Relaxed structures: CdTe

The amount of Mn in strained CdTe was varied, by putting it in place of one Cd atom in cells of 36, 16 and 8 atoms. In each cell the atoms and the lattice normal to the strained plane relaxed.

CdTe (P63mc), under +1.6% of biaxial strain in the (0001) plane, relaxed in PBEsol (VASP) (doubtful):
{"group": "P6_3mc", "cell": {"a": 4.642, "c": 7.458}, "sites": [["Cd", "2b", "1/3", "2/3", 0.5018], ["Te", "2b", "1/3", "2/3", 0.1232]]}

Mn substituting for Cd in CdTe (P63mc), under +1.6% of biaxial strain in the (0001) plane, 5.56% Mn, spin-polarized, relaxed in PBEsol (VASP):
{"group": "R3m", "cell": {"a": 13.926, "c": 22.261}, "sites": [["Cd", "3a", 0, 0, 0.0549], ["Cd", "3a", 0, 0, 0.3881], ["Cd", "9b", 0.2204, 0.1102, 0.8871], ["Cd", "9b", 0.2214, 0.1107, 0.5563], ["Cd", "9b", 0.2221, 0.4442, 0.8881], ["Cd", "18c", 0.0013, 0.3344, 0.388], ["Mn", "3a", 0, 0, 0.721], ["Te", "3a", 0, 0, 0.1814], ["Te", "3a", 0, 0, 0.5146], ["Te", "3a", 0, 0, 0.8423], ["Te", "9b", 0.214, 0.107, 0.6834], ["Te", "9b", 0.222, 0.111, 0.0139], ["Te", "9b", 0.2221, 0.4441, 0.0147], ["Te", "18c", 0.0006, 0.3337, 0.1815]]}

Mn substituting for Cd in CdTe (P63mc), under +1.6% of biaxial strain in the (0001) plane, 12.5% Mn, spin-polarized, relaxed in PBEsol (VASP):
16
Lattice="4.6421 -0.0023 -7.3752 -4.6421 -0.0023 -7.3752 -4.6421 8.0404 0.0024" pbc="T T T"
Cd -1.149 3.36 -11.055
Cd -3.482 7.36 -11.081
Te -1.15 0.672 -10.17
Te -3.482 4.687 -10.163
Cd -1.158 0.675 -7.346
Cd 3.479 0.675 -7.346
Cd -3.482 4.682 -7.349
Mn 1.161 4.683 -7.337
Te -5.871 3.393 -6.506
Te -1.092 3.393 -6.506
Te -8.124 7.285 -6.532
Te -3.482 7.362 -6.445
Cd -1.172 3.363 -3.68
Cd -3.482 7.349 -3.627
Te -1.171 0.674 -2.795
Te -3.482 4.676 -2.67

Mn substituting for Cd in CdTe (P63mc), under +1.6% of biaxial strain in the (0001) plane, 25% Mn, spin-polarized, relaxed in PBEsol (VASP):
8
Lattice="-4.6421 0 0 2.321 -4.0202 0 0 0 14.5869" pbc="T T T"
Mn 1.161 -3.35 0.082
Te -3.482 -0.67 0.748
Cd -3.482 -0.67 3.573
Te 1.161 -3.35 4.485
Cd 1.161 -3.35 7.307
Te -3.482 -0.67 8.213
Cd -3.482 -0.67 11.033
Te 1.161 -3.35 11.967
